Tetragonal Zr3AgZn2 from first principles

This crystal was built from Zr3PdZn2 (P4/mmm) by replacing Pd by Ag.

Our DFT code relaxed the cell in PBEsol, with our DFT code's soft PAW datasets, plane waves to 420 eV, Gaussian smearing of 0.1 eV. A copy was also relaxed with the machine-learned potential MACE-MPA-0.

Computing times, on virtual CPUs of a shared AMD EPYC server
Method | k-points | One run
PBEsol (our DFT code) | 10×10×4 | 26 s on 1 CPU
OFR2 (VASP) | 10×10×4 | not given
r2SCAN (our DFT code) | 10×10×4 | 22 s on 1 CPU
HISS (our DFT code) | 8×8×3 | 59 s on 2 CPUs
HSE06 (our DFT code) | 8×8×3 | 51 s on 2 CPUs
MACE-MPA-0 | n/a | under 1 s on 1 CPU
One run is the wall time to compute the 6-atom cell from scratch, at fixed geometry with those k-points, plus any analysis of its bands, orbitals and charges, which differs between methods.

The cell's proportions changed by 24% as it relaxed. PBEsol: This metal's shear constants change too much with the k-mesh or smearing to give. The plasma energy is the unscreened one, from the bands' slopes on the Fermi surface, which was sampled on a fine grid of its own, and not on the k-mesh. It is not the plasmon's energy, which is shifted by transitions between bands. Among metals that have been measured, Drude fits to optical data mostly come within 10% of such values for simple and noble metals. They are up to about 40% lower for transition metals and their compounds, and lower still for strongly correlated ones. The mean over directions is a root mean square. The product ρλ of resistivity and mean free path follows from the Fermi surface alone, which was sampled on a fine grid of its own, and not on the k-mesh. It assumes one mean free path λ for all electrons, and gives neither ρ nor λ by itself. The smaller it is, the less resistivity a thin film's or wire's surfaces add. As a guide to real films it is rough: among metals that have been measured, fits to resistivity against thickness match it for some, and are larger for most, at times tenfold. The mean over directions is a harmonic one, and can be far from the value in any one direction: here the values in the basal plane and along c differ by a factor of up to 1.7.

Method | Formation energy (eV/atom) | Volume per atom (Å³) | Drude plasma energy (mean over directions), in eV | Resistivity times mean free path, ρλ (mean over directions), in 10⁻¹⁶ Ω m²
PBEsol | −0.210 | 18.29 | 4.01 | 14.2
MACE-MPA-0 | −0.185 | 19.13 | n/a | n/a

It has no band gap in PBEsol, and the states at the Fermi level are mainly Zr d. It has none in HISS or HSE06 either. r2SCAN in our DFT code disagrees on the resistivity times mean free path, ρλ (mean over directions), giving 19.1 × 10⁻¹⁶ Ω m².

At 0 K, PBEsol finds an imaginary vibration in a supercell of 192 atoms, which may only come from too few k-points, though r2SCAN in our DFT code finds no imaginary vibration at the zone centre.

data_Zr3AgZn2
_symmetry_space_group_name_H-M 'P4/mmm'
_symmetry_Int_Tables_number 123
_cell_length_a 3.116
_cell_length_b 3.116
_cell_length_c 11.3
_cell_angle_alpha 90
_cell_angle_beta 90
_cell_angle_gamma 90
loop_
_atom_site_label
_atom_site_fract_x
_atom_site_fract_y
_atom_site_fract_z
Zn1 0.5 0.5 0.1626
Zr1 0 0 0
Zr2 0 0 0.3214
Ag1 0.5 0.5 0.5